Tetragonal Ta2Mo from first principles

The starting structure is a calculated one from the Alexandria database (agm003195745).

The geometry is from r2SCAN (VASP, 450 eV cutoff) under symmetry constraints. Values from PBEsol (VASP) and the machine-learned potential SevenNet-l3i5 follow a separate relaxation.

Computing times, on virtual CPUs of a shared Intel Xeon server
Method | k-points | One run
r2SCAN (VASP) | 12×12×4 | not given
r2SCAN (GPAW) | 12×12×4 | 3.4 min on 8 CPUs
PBEsol (VASP) | 12×12×4 | not given
r2SCAN-L (VASP) | 12×12×4 | not given
OFR2 (VASP) | 12×12×4 | not given
SevenNet-l3i5 | n/a | under 1 s on 1 CPU
PBEsol+DMFT (w2dynamics) | 12×12×4 | not given
One run is the wall time to compute the 6-atom cell from scratch, at fixed geometry with those k-points, plus any analysis of its bands, orbitals and charges, which differs between methods. DMFT's k-points and times are for primitive cells, which can have fewer atoms, and one run covers its bands and all the iterations of its loop.

The density of states is a broadened average over interpolated bands, and can be 20% or more from the value at the Fermi level itself.

The crystal is tetragonal (P4/nmm). Its primitive cell in POSCAR format:
Ta2Mo
1.0
3.2262 0 0
0 3.2262 0
0 0 9.9158
Mo Ta
2 4
Direct
0.5 0 0.423
0 0.5 0.577
0.5 0 0.086
0 0.5 0.914
0.5 0 0.7411
0 0.5 0.2589

Property | Method and value
Formation energy (eV/atom) | r2SCAN gives −0.079, PBEsol gives −0.078, SevenNet-l3i5 gives −0.078
Volume per atom (Å³) | r2SCAN gives 17.20, PBEsol gives 16.80, SevenNet-l3i5 gives 17.41
Bulk modulus (GPa) | PBEsol gives 229, SevenNet-l3i5 gives 204
Density of states at E_F (states/eV per atom) | r2SCAN gives 0.86, PBEsol gives 0.89
Shear modulus (GPa) | PBEsol gives 78, SevenNet-l3i5 gives 28
Debye temperature from elasticity (K) | PBEsol gives 297, SevenNet-l3i5 gives 182
Highest phonon at Γ (cm⁻¹) | PBEsol gives 245, SevenNet-l3i5 gives 206

It has no band gap in r2SCAN, and the states at the Fermi level are mainly Ta d and Mo d. Dynamical mean-field theory (PBEsol+DMFT in w2dynamics; U = 3.2 eV and J = 0.53 eV on Mo d) describes the paramagnet at 600 K. Such results depend on U and J. The paramagnet is a Fermi liquid. It has a mass enhancement of 1.0 and no large unscreened d moment.

At 0 K, PBEsol finds no imaginary vibration at the zone centre.